Relaxed structures: Hg3Zn2Te5

In Hg3Zn2Te5, every Zn atom was replaced by Be, Mg or Cd. Each began in the structure of Hg3Zn2Te5, and the atoms and the lattice relaxed within its symmetry.

Hg3Cd2Te5 (R-3m), unstable to distortion according to a learned potential, relaxed in PBEsol (VASP):
{"group": "R-3m", "cell": {"a": 4.236, "c": 52.461}, "sites": [["Cd", "6c", 0, 0, 0.1001], ["Hg", "3b", 0, 0, 0.5], ["Hg", "6c", 0, 0, 0.3002], ["Te", "3a", 0, 0, 0], ["Te", "6c", 0, 0, 0.2006], ["Te", "6c", 0, 0, 0.4005]]}

Hg3Cd2Te5 (R-3m), held on the lattice of Hg3Zn2Te5, relaxed in PBEsol (VASP):
{"group": "R-3m", "cell": {"a": 4.132, "c": 51.461}, "sites": [["Cd", "6c", 0, 0, 0.1001], ["Hg", "3b", 0, 0, 0.5], ["Hg", "6c", 0, 0, 0.3001], ["Te", "3a", 0, 0, 0], ["Te", "6c", 0, 0, 0.2005], ["Te", "6c", 0, 0, 0.4005]]}
